Relaxed structures: CsMn2P2

Biaxial strain was applied to CsMn2P2 in the (001) plane. Positive strain is tensile. The atoms and the rest of the lattice relaxed, so that the only stress is the imposed one.

CsMn2P2 (I4/mmm), spin-polarized, relaxed in PBEsol (GPAW):
{"group": "I4/mmm", "cell": {"a": 3.757, "c": 14.482}, "sites": [["Cs", "2a", 0, 0, 0], ["Mn", "4d", 0, 0.5, 0.25], ["P", "4e", 0, 0, 0.3357]]}

CsMn2P2 (I4/mmm), -1.6% biaxial strain in the (001) plane, spin-polarized, relaxed in PBEsol (GPAW):
{"group": "I4/mmm", "cell": {"a": 3.697, "c": 14.662}, "sites": [["Cs", "2a", 0, 0, 0], ["Mn", "4d", 0, 0.5, 0.25], ["P", "4e", 0, 0, 0.3372]]}

CsMn2P2 (I4/mmm), -0.8% biaxial strain in the (001) plane, spin-polarized, relaxed in PBEsol (GPAW):
{"group": "I4/mmm", "cell": {"a": 3.727, "c": 14.572}, "sites": [["Cs", "2a", 0, 0, 0], ["Mn", "4d", 0, 0.5, 0.25], ["P", "4e", 0, 0, 0.3365]]}

CsMn2P2 (I4/mmm), +0.8% biaxial strain in the (001) plane, spin-polarized, relaxed in PBEsol (GPAW):
{"group": "I4/mmm", "cell": {"a": 3.787, "c": 14.397}, "sites": [["Cs", "2a", 0, 0, 0], ["Mn", "4d", 0, 0.5, 0.25], ["P", "4e", 0, 0, 0.3349]]}

CsMn2P2 (I4/mmm), +1.6% biaxial strain in the (001) plane, spin-polarized, relaxed in PBEsol (GPAW):
{"group": "I4/mmm", "cell": {"a": 3.817, "c": 14.31}, "sites": [["Cs", "2a", 0, 0, 0], ["Mn", "4d", 0, 0.5, 0.25], ["P", "4e", 0, 0, 0.3339]]}

CsMn2P2 (I4/mmm), +1.6% biaxial strain in the (001) plane, other dimensions held, spin-polarized, relaxed in PBEsol (GPAW):
{"group": "I4/mmm", "cell": {"a": 3.817, "c": 14.486}, "sites": [["Cs", "2a", 0, 0, 0], ["Mn", "4d", 0, 0.5, 0.25], ["P", "4e", 0, 0, 0.3333]]}
